Relaxed structures: Ba2SrZr2PbO9

In Ba2SrZr2PbO9, every Pb atom was replaced by Ti, Sn or Hf. Each began in the structure of Ba2SrZr2PbO9, and the atoms and the lattice relaxed within its symmetry.

Ba2SrZr2TiO9 (P-3m1), relaxed in PBEsol (VASP):
{"group": "P-3m1", "cell": {"a": 5.786, "c": 7.084}, "sites": [["Ba", "2d", "1/3", "2/3", 0.3343], ["O", "3e", 0, 0.5, 0], ["O", "6i", 0.1602, 0.3204, 0.662], ["Sr", "1a", 0, 0, 0], ["Ti", "1b", 0, 0, 0.5], ["Zr", "2d", "1/3", "2/3", 0.8273]]}

Ba2SrZr2TiO9 (P-3m1), relaxed in r2SCAN (VASP):
{"group": "P-3m1", "cell": {"a": 5.818, "c": 7.121}, "sites": [["Ba", "2d", "1/3", "2/3", 0.3346], ["O", "3e", 0, 0.5, 0], ["O", "6i", 0.1602, 0.3203, 0.6623], ["Sr", "1a", 0, 0, 0], ["Ti", "1b", 0, 0, 0.5], ["Zr", "2d", "1/3", "2/3", 0.8278]]}

Ba2SrZr2SnO9 (P-3m1), relaxed in PBEsol (VASP):
{"group": "P-3m1", "cell": {"a": 5.859, "c": 7.179}, "sites": [["Ba", "2d", "1/3", "2/3", 0.3317], ["O", "3e", 0, 0.5, 0], ["O", "6i", 0.1645, 0.3289, 0.6687], ["Sn", "1b", 0, 0, 0.5], ["Sr", "1a", 0, 0, 0], ["Zr", "2d", "1/3", "2/3", 0.832]]}

Ba2SrZr2SnO9 (P-3m1), relaxed in r2SCAN (VASP):
{"group": "P-3m1", "cell": {"a": 5.885, "c": 7.208}, "sites": [["Ba", "2d", "1/3", "2/3", 0.3321], ["O", "3e", 0, 0.5, 0], ["O", "6i", 0.164, 0.328, 0.6683], ["Sn", "1b", 0, 0, 0.5], ["Sr", "1a", 0, 0, 0], ["Zr", "2d", "1/3", "2/3", 0.8319]]}

Ba2SrZr2HfO9 (P-3m1), relaxed in PBEsol (VASP):
{"group": "P-3m1", "cell": {"a": 5.876, "c": 7.191}, "sites": [["Ba", "2d", "1/3", "2/3", 0.331], ["Hf", "1b", 0, 0, 0.5], ["O", "3e", 0, 0.5, 0], ["O", "6i", 0.1647, 0.3293, 0.6679], ["Sr", "1a", 0, 0, 0], ["Zr", "2d", "1/3", "2/3", 0.8325]]}

Ba2SrZr2HfO9 (P-3m1), relaxed in r2SCAN (VASP):
{"group": "P-3m1", "cell": {"a": 5.904, "c": 7.224}, "sites": [["Ba", "2d", "1/3", "2/3", 0.3312], ["Hf", "1b", 0, 0, 0.5], ["O", "3e", 0, 0.5, 0], ["O", "6i", 0.1644, 0.3288, 0.6679], ["Sr", "1a", 0, 0, 0], ["Zr", "2d", "1/3", "2/3", 0.8325]]}

Ba2SrZr2TiO9 (P-3m1), held on the lattice of Ba2SrZr2PbO9, relaxed in HSE06 (VASP):
{"group": "P-3m1", "cell": {"a": 5.931, "c": 7.281}, "sites": [["Ba", "2d", "1/3", "2/3", 0.337], ["O", "3e", 0, 0.5, 0], ["O", "6i", 0.1607, 0.3213, 0.6617], ["Sr", "1a", 0, 0, 0], ["Ti", "1b", 0, 0, 0.5], ["Zr", "2d", "1/3", "2/3", 0.8294]]}

Ba2SrZr2TiO9 (P-3m1), held on the lattice of Ba2SrZr2PbO9, relaxed in PBEsol (VASP):
{"group": "P-3m1", "cell": {"a": 5.925, "c": 7.278}, "sites": [["Ba", "2d", "1/3", "2/3", 0.3367], ["O", "3e", 0, 0.5, 0], ["O", "6i", 0.1609, 0.3218, 0.6616], ["Sr", "1a", 0, 0, 0], ["Ti", "1b", 0, 0, 0.5], ["Zr", "2d", "1/3", "2/3", 0.829]]}

Ba2SrZr2TiO9 (P-3m1), held on the lattice of Ba2SrZr2PbO9, relaxed in r2SCAN (VASP):
{"group": "P-3m1", "cell": {"a": 5.952, "c": 7.309}, "sites": [["Ba", "2d", "1/3", "2/3", 0.3367], ["O", "3e", 0, 0.5, 0], ["O", "6i", 0.1608, 0.3215, 0.662], ["Sr", "1a", 0, 0, 0], ["Ti", "1b", 0, 0, 0.5], ["Zr", "2d", "1/3", "2/3", 0.8294]]}
